Relaxed structures: Ba2Al7Ge

In Ba2Al7Ge, one Al atom in 28 (site 3 of 5) was replaced by Si, Sn or Pb. All runs used one cell of 40 atoms, in which the atoms and the lattice relaxed.

Ba2Al7Ge (P-4m2), relaxed in PBEsol:
{"group": "P-4m2", "cell": {"a": 4.579, "c": 10.935}, "sites": [["Al", "1a", 0, 0, 0], ["Al", "1b", 0.5, 0.5, 0], ["Al", "1c", 0.5, 0.5, 0.5], ["Al", "2g", 0, 0.5, 0.625], ["Al", "2g", 0, 0.5, 0.8679], ["Ba", "2g", 0, 0.5, 0.2533], ["Ge", "1d", 0, 0, 0.5]]}

Ba2Al7Ge (P-4m2), relaxed in r2SCAN+rVV10+SOC:
{"group": "P-4m2", "cell": {"a": 4.614, "c": 11.0}, "sites": [["Al", "1a", 0, 0, 0], ["Al", "1b", 0.5, 0.5, 0], ["Al", "1c", 0.5, 0.5, 0.5], ["Al", "2g", 0, 0.5, 0.6241], ["Al", "2g", 0, 0.5, 0.8686], ["Ba", "2g", 0, 0.5, 0.2536], ["Ge", "1d", 0, 0, 0.5]]}

Ba2Al7Ge (P-4m2), relaxed in HSE06:
{"group": "P-4m2", "cell": {"a": 4.615, "c": 11.02}, "sites": [["Al", "1a", 0, 0, 0], ["Al", "1b", 0.5, 0.5, 0], ["Al", "1c", 0.5, 0.5, 0.5], ["Al", "2g", 0, 0.5, 0.6249], ["Al", "2g", 0, 0.5, 0.8683], ["Ba", "2g", 0, 0.5, 0.2532], ["Ge", "1d", 0, 0, 0.5]]}

Ba2Al7Ge (P-4m2), relaxed in HISS:
{"group": "P-4m2", "cell": {"a": 4.602, "c": 11.011}, "sites": [["Al", "1a", 0, 0, 0], ["Al", "1b", 0.5, 0.5, 0], ["Al", "1c", 0.5, 0.5, 0.5], ["Al", "2g", 0, 0.5, 0.6248], ["Al", "2g", 0, 0.5, 0.8681], ["Ba", "2g", 0, 0.5, 0.2533], ["Ge", "1d", 0, 0, 0.5]]}

Si substituting for Al (site 3 of 5) in Ba2Al7Ge (P-4m2), 1 in 28, relaxed in r2SCAN:
{"group": "I-4m2", "cell": {"a": 9.267, "c": 21.921}, "sites": [["Al", "2a", 0, 0, 0], ["Al", "2b", 0, 0, 0.5], ["Al", "2d", 0, 0.5, 0.75], ["Al", "4e", 0, 0, 0.2517], ["Al", "4f", 0, 0.5, 0.0007], ["Al", "8g", 0.2493, 0.2493, 0], ["Al", "8i", 0, 0.2506, 0.5649], ["Al", "8i", 0, 0.2507, 0.6865], ["Al", "8i", 0, 0.251, 0.067], ["Al", "8i", 0, 0.2548, 0.1922], ["Ba", "8i", 0, 0.2477, 0.8731], ["Ba", "8i", 0, 0.2506, 0.3723], ["Ge", "8h", 0.2426, 0.2574, 0.75], ["Si", "2c", 0, 0.5, 0.25]]}

Si substituting for Al (site 3 of 5) in Ba2Al7Ge (P-4m2), 1 in 28, relaxed in PBEsol:
{"group": "I-4m2", "cell": {"a": 9.168, "c": 21.732}, "sites": [["Al", "2a", 0, 0, 0], ["Al", "2b", 0, 0, 0.5], ["Al", "2d", 0, 0.5, 0.75], ["Al", "4e", 0, 0, 0.2515], ["Al", "4f", 0, 0.5, 0.0007], ["Al", "8g", 0.2489, 0.2489, 0], ["Al", "8i", 0, 0.2506, 0.5651], ["Al", "8i", 0, 0.2507, 0.686], ["Al", "8i", 0, 0.2507, 0.0676], ["Al", "8i", 0, 0.2548, 0.1915], ["Ba", "8i", 0, 0.248, 0.8732], ["Ba", "8i", 0, 0.2505, 0.3726], ["Ge", "8h", 0.2433, 0.2567, 0.75], ["Si", "2c", 0, 0.5, 0.25]]}

Si substituting for Al (site 3 of 5) in Ba2Al7Ge (P-4m2), 1 in 28, relaxed in r2SCAN+rVV10+SOC:
{"group": "I-4m2", "cell": {"a": 9.238, "c": 21.859}, "sites": [["Al", "2a", 0, 0, 0], ["Al", "2b", 0, 0, 0.5], ["Al", "2d", 0, 0.5, 0.75], ["Al", "4e", 0, 0, 0.2516], ["Al", "4f", 0, 0.5, 0.0007], ["Al", "8g", 0.2492, 0.2492, 0], ["Al", "8i", 0, 0.2506, 0.565], ["Al", "8i", 0, 0.2508, 0.6864], ["Al", "8i", 0, 0.2509, 0.0671], ["Al", "8i", 0, 0.2548, 0.1921], ["Ba", "8i", 0, 0.2477, 0.8731], ["Ba", "8i", 0, 0.2506, 0.3723], ["Ge", "8h", 0.2426, 0.2574, 0.75], ["Si", "2c", 0, 0.5, 0.25]]}

Si substituting for Al (site 3 of 5) in Ba2Al7Ge (P-4m2), 1 in 28, relaxed in HSE06:
{"group": "I-4m2", "cell": {"a": 9.238, "c": 21.911}, "sites": [["Al", "2a", 0, 0, 0], ["Al", "2b", 0, 0, 0.5], ["Al", "2d", 0, 0.5, 0.75], ["Al", "4e", 0, 0, 0.2517], ["Al", "4f", 0, 0.5, 0.0006], ["Al", "8g", 0.2492, 0.2492, 0], ["Al", "8i", 0, 0.2506, 0.686], ["Al", "8i", 0, 0.2507, 0.5651], ["Al", "8i", 0, 0.251, 0.0673], ["Al", "8i", 0, 0.255, 0.1917], ["Ba", "8i", 0, 0.2477, 0.8733], ["Ba", "8i", 0, 0.2505, 0.3726], ["Ge", "8h", 0.2427, 0.2573, 0.75], ["Si", "2c", 0, 0.5, 0.25]]}

Si substituting for Al (site 3 of 5) in Ba2Al7Ge (P-4m2), 1 in 28, relaxed in HISS:
{"group": "I-4m2", "cell": {"a": 9.209, "c": 21.899}, "sites": [["Al", "2a", 0, 0, 0], ["Al", "2b", 0, 0, 0.5], ["Al", "2d", 0, 0.5, 0.75], ["Al", "4e", 0, 0, 0.2517], ["Al", "4f", 0, 0.5, 0.0006], ["Al", "8g", 0.2492, 0.2492, 0], ["Al", "8i", 0, 0.2508, 0.6859], ["Al", "8i", 0, 0.2508, 0.5652], ["Al", "8i", 0, 0.251, 0.0675], ["Al", "8i", 0, 0.2552, 0.1918], ["Ba", "8i", 0, 0.2475, 0.8733], ["Ba", "8i", 0, 0.2504, 0.3725], ["Ge", "8h", 0.2421, 0.2579, 0.75], ["Si", "2c", 0, 0.5, 0.25]]}

Sn substituting for Al (site 3 of 5) in Ba2Al7Ge (P-4m2), 1 in 28, relaxed in r2SCAN:
{"group": "I-4m2", "cell": {"a": 9.313, "c": 22.012}, "sites": [["Al", "2a", 0, 0, 0], ["Al", "2b", 0, 0, 0.5], ["Al", "2d", 0, 0.5, 0.75], ["Al", "4e", 0, 0, 0.2527], ["Al", "4f", 0, 0.5, 0.0007], ["Al", "8g", 0.2497, 0.2497, 0], ["Al", "8i", 0, 0.2416, 0.1884], ["Al", "8i", 0, 0.2498, 0.0656], ["Al", "8i", 0, 0.2506, 0.5646], ["Al", "8i", 0, 0.2511, 0.6866], ["Ba", "8i", 0, 0.2492, 0.374], ["Ba", "8i", 0, 0.2501, 0.8741], ["Ge", "8h", 0.2432, 0.2569, 0.75], ["Sn", "2c", 0, 0.5, 0.25]]}

Sn substituting for Al (site 3 of 5) in Ba2Al7Ge (P-4m2), 1 in 28, relaxed in PBEsol:
{"group": "I-4m2", "cell": {"a": 9.213, "c": 21.831}, "sites": [["Al", "2a", 0, 0, 0], ["Al", "2b", 0, 0, 0.5], ["Al", "2d", 0, 0.5, 0.75], ["Al", "4e", 0, 0, 0.253], ["Al", "4f", 0, 0.5, 0.0007], ["Al", "8g", 0.2495, 0.2495, 0], ["Al", "8i", 0, 0.2412, 0.1877], ["Al", "8i", 0, 0.2498, 0.066], ["Al", "8i", 0, 0.2507, 0.5649], ["Al", "8i", 0, 0.2514, 0.686], ["Ba", "8i", 0, 0.2492, 0.3743], ["Ba", "8i", 0, 0.2501, 0.8742], ["Ge", "8h", 0.2439, 0.2561, 0.75], ["Sn", "2c", 0, 0.5, 0.25]]}

Sn substituting for Al (site 3 of 5) in Ba2Al7Ge (P-4m2), 1 in 28, relaxed in r2SCAN+rVV10+SOC:
{"group": "I-4m2", "cell": {"a": 9.283, "c": 21.947}, "sites": [["Al", "2a", 0, 0, 0], ["Al", "2b", 0, 0, 0.5], ["Al", "2d", 0, 0.5, 0.75], ["Al", "4e", 0, 0, 0.2527], ["Al", "4f", 0, 0.5, 0.0008], ["Al", "8g", 0.2496, 0.2496, 0], ["Al", "8i", 0, 0.2417, 0.1883], ["Al", "8i", 0, 0.2498, 0.0658], ["Al", "8i", 0, 0.2506, 0.5647], ["Al", "8i", 0, 0.2512, 0.6865], ["Ba", "8i", 0, 0.2493, 0.3738], ["Ba", "8i", 0, 0.2501, 0.874], ["Ge", "8h", 0.2432, 0.2568, 0.75], ["Sn", "2c", 0, 0.5, 0.25]]}

Sn substituting for Al (site 3 of 5) in Ba2Al7Ge (P-4m2), 1 in 28, relaxed in HSE06:
{"group": "I-4m2", "cell": {"a": 9.284, "c": 22.008}, "sites": [["Al", "2a", 0, 0, 0], ["Al", "2b", 0, 0, 0.5], ["Al", "2d", 0, 0.5, 0.75], ["Al", "4e", 0, 0, 0.2529], ["Al", "4f", 0, 0.5, 0.0008], ["Al", "8g", 0.2495, 0.2495, 0], ["Al", "8i", 0, 0.2415, 0.188], ["Al", "8i", 0, 0.2498, 0.066], ["Al", "8i", 0, 0.2508, 0.5648], ["Al", "8i", 0, 0.2511, 0.6861], ["Ba", "8i", 0, 0.2491, 0.3743], ["Ba", "8i", 0, 0.25, 0.8743], ["Ge", "8h", 0.2435, 0.2565, 0.75], ["Sn", "2c", 0, 0.5, 0.25]]}

Sn substituting for Al (site 3 of 5) in Ba2Al7Ge (P-4m2), 1 in 28, relaxed in HISS:
{"group": "I-4m2", "cell": {"a": 9.256, "c": 21.995}, "sites": [["Al", "2a", 0, 0, 0], ["Al", "2b", 0, 0, 0.5], ["Al", "2d", 0, 0.5, 0.75], ["Al", "4e", 0, 0, 0.2528], ["Al", "4f", 0, 0.5, 0.0008], ["Al", "8g", 0.2495, 0.2495, 0], ["Al", "8i", 0, 0.2419, 0.1882], ["Al", "8i", 0, 0.2498, 0.0662], ["Al", "8i", 0, 0.2508, 0.565], ["Al", "8i", 0, 0.2512, 0.686], ["Ba", "8i", 0, 0.249, 0.3742], ["Ba", "8i", 0, 0.2499, 0.8743], ["Ge", "8h", 0.2429, 0.2571, 0.75], ["Sn", "2c", 0, 0.5, 0.25]]}

Pb substituting for Al (site 3 of 5) in Ba2Al7Ge (P-4m2), 1 in 28, relaxed in r2SCAN:
{"group": "I-4m2", "cell": {"a": 9.331, "c": 22.023}, "sites": [["Al", "2a", 0, 0, 0], ["Al", "2b", 0, 0, 0.5], ["Al", "2d", 0, 0.5, 0.75], ["Al", "4e", 0, 0, 0.253], ["Al", "4f", 0, 0.5, 0.0009], ["Al", "8g", 0.2497, 0.2497, 0], ["Al", "8i", 0, 0.2377, 0.1877], ["Al", "8i", 0, 0.2495, 0.0655], ["Al", "8i", 0, 0.2507, 0.5645], ["Al", "8i", 0, 0.2513, 0.6867], ["Ba", "8i", 0, 0.2487, 0.3742], ["Ba", "8i", 0, 0.2509, 0.8744], ["Ge", "8h", 0.2431, 0.2569, 0.75], ["Pb", "2c", 0, 0.5, 0.25]]}

Pb substituting for Al (site 3 of 5) in Ba2Al7Ge (P-4m2), 1 in 28, relaxed in PBEsol:
{"group": "I-4m2", "cell": {"a": 9.23, "c": 21.846}, "sites": [["Al", "2a", 0, 0, 0], ["Al", "2b", 0, 0, 0.5], ["Al", "2d", 0, 0.5, 0.75], ["Al", "4e", 0, 0, 0.2536], ["Al", "4f", 0, 0.5, 0.0009], ["Al", "8g", 0.2495, 0.2495, 0], ["Al", "8i", 0, 0.2371, 0.1871], ["Al", "8i", 0, 0.2496, 0.0658], ["Al", "8i", 0, 0.2507, 0.5648], ["Al", "8i", 0, 0.2517, 0.686], ["Ba", "8i", 0, 0.2485, 0.3747], ["Ba", "8i", 0, 0.2509, 0.8745], ["Ge", "8h", 0.2437, 0.2563, 0.75], ["Pb", "2c", 0, 0.5, 0.25]]}

Pb substituting for Al (site 3 of 5) in Ba2Al7Ge (P-4m2), 1 in 28, relaxed in r2SCAN+rVV10+SOC:
{"group": "I-4m2", "cell": {"a": 9.3, "c": 21.946}, "sites": [["Al", "2a", 0, 0, 0], ["Al", "2b", 0, 0, 0.5], ["Al", "2d", 0, 0.5, 0.75], ["Al", "4e", 0, 0, 0.2531], ["Al", "4f", 0, 0.5, 0.0009], ["Al", "8g", 0.2497, 0.2497, 0], ["Al", "8i", 0, 0.2381, 0.1879], ["Al", "8i", 0, 0.2496, 0.0657], ["Al", "8i", 0, 0.2507, 0.5646], ["Al", "8i", 0, 0.2514, 0.6865], ["Ba", "8i", 0, 0.2489, 0.3739], ["Ba", "8i", 0, 0.2507, 0.8743], ["Ge", "8h", 0.2427, 0.2573, 0.75], ["Pb", "2c", 0, 0.5, 0.25]]}

Pb substituting for Al (site 3 of 5) in Ba2Al7Ge (P-4m2), 1 in 28, relaxed in HSE06:
{"group": "I-4m2", "cell": {"a": 9.301, "c": 22.022}, "sites": [["Al", "2a", 0, 0, 0], ["Al", "2b", 0, 0, 0.5], ["Al", "2d", 0, 0.5, 0.75], ["Al", "4e", 0, 0, 0.2533], ["Al", "4f", 0, 0.5, 0.0009], ["Al", "8g", 0.2496, 0.2496, 0], ["Al", "8i", 0, 0.2376, 0.1873], ["Al", "8i", 0, 0.2495, 0.0658], ["Al", "8i", 0, 0.2508, 0.5647], ["Al", "8i", 0, 0.2514, 0.6861], ["Ba", "8i", 0, 0.2485, 0.3746], ["Ba", "8i", 0, 0.2508, 0.8745], ["Ge", "8h", 0.2434, 0.2566, 0.75], ["Pb", "2c", 0, 0.5, 0.25]]}

Pb substituting for Al (site 3 of 5) in Ba2Al7Ge (P-4m2), 1 in 28, relaxed in HISS:
{"group": "I-4m2", "cell": {"a": 9.272, "c": 22.009}, "sites": [["Al", "2a", 0, 0, 0], ["Al", "2b", 0, 0, 0.5], ["Al", "2d", 0, 0.5, 0.75], ["Al", "4e", 0, 0, 0.2533], ["Al", "4f", 0, 0.5, 0.0009], ["Al", "8g", 0.2495, 0.2495, 0], ["Al", "8i", 0, 0.2381, 0.1875], ["Al", "8i", 0, 0.2495, 0.0661], ["Al", "8i", 0, 0.2509, 0.5649], ["Al", "8i", 0, 0.2514, 0.6861], ["Ba", "8i", 0, 0.2484, 0.3745], ["Ba", "8i", 0, 0.2507, 0.8745], ["Ge", "8h", 0.2428, 0.2572, 0.75], ["Pb", "2c", 0, 0.5, 0.25]]}
